Relaxed structures: Mn3PtN

In Mn3PtN, every N atom was replaced by C, P or As. Each began in the structure of Mn3PtN, and the atoms and the lattice relaxed within its symmetry.

Mn3PtN (P-4m2), spin-polarized, relaxed in MS-B86bl (VASP):
{"group": "P-4m2", "cell": {"a": 3.947, "c": 3.899}, "sites": [["Mn", "1b", 0.5, 0.5, 0], ["Mn", "2g", 0, 0.5, 0.4792], ["N", "1c", 0.5, 0.5, 0.5], ["Pt", "1a", 0, 0, 0]]}

Mn3PtC (P-4m2), spin-polarized, relaxed in PBEsol (our DFT code):
{"group": "P-4m2", "cell": {"a": 3.83, "c": 3.836}, "sites": [["C", "1c", 0.5, 0.5, 0.5], ["Mn", "1b", 0.5, 0.5, 0], ["Mn", "2g", 0, 0.5, 0.4725], ["Pt", "1a", 0, 0, 0]]}

Mn3PtC (P-4m2), spin-polarized, relaxed in MS-B86bl (VASP):
{"group": "P-4m2", "cell": {"a": 3.94, "c": 3.92}, "sites": [["C", "1c", 0.5, 0.5, 0.5], ["Mn", "1b", 0.5, 0.5, 0], ["Mn", "2g", 0, 0.5, 0.479], ["Pt", "1a", 0, 0, 0]]}

Mn3PtAs (P-4m2), spin-polarized, relaxed in PBEsol (our DFT code):
{"group": "P-4m2", "cell": {"a": 3.925, "c": 5.705}, "sites": [["As", "1c", 0.5, 0.5, 0.5], ["Mn", "1b", 0.5, 0.5, 0], ["Mn", "2g", 0, 0.5, 0.2742], ["Pt", "1a", 0, 0, 0]]}

Mn3PtAs (P-4m2), spin-polarized, relaxed in HSE06 (our DFT code):
{"group": "P-4m2", "cell": {"a": 4.094, "c": 6.254}, "sites": [["As", "1c", 0.5, 0.5, 0.5], ["Mn", "1b", 0.5, 0.5, 0], ["Mn", "2g", 0, 0.5, 0.2852], ["Pt", "1a", 0, 0, 0]]}

Mn3PtC (P-4m2), held on the lattice of Mn3PtN, spin-polarized, relaxed in PBEsol (our DFT code):
{"group": "P-4m2", "cell": {"a": 3.848, "c": 3.808}, "sites": [["C", "1c", 0.5, 0.5, 0.5], ["Mn", "1b", 0.5, 0.5, 0], ["Mn", "2g", 0, 0.5, 0.4742], ["Pt", "1a", 0, 0, 0]]}

Mn3PtC (P-4m2), held on the lattice of Mn3PtN, spin-polarized, relaxed in r2SCAN (our DFT code):
{"group": "P-4m2", "cell": {"a": 3.991, "c": 3.926}, "sites": [["C", "1c", 0.5, 0.5, 0.5], ["Mn", "1b", 0.5, 0.5, 0], ["Mn", "2g", 0, 0.5, 0.484], ["Pt", "1a", 0, 0, 0]]}

Mn3PtC (P-4m2), held on the lattice of Mn3PtN, spin-polarized, relaxed in MS-B86bl (VASP):
{"group": "P-4m2", "cell": {"a": 3.947, "c": 3.9}, "sites": [["C", "1c", 0.5, 0.5, 0.5], ["Mn", "1b", 0.5, 0.5, 0], ["Mn", "2g", 0, 0.5, 0.479], ["Pt", "1a", 0, 0, 0]]}
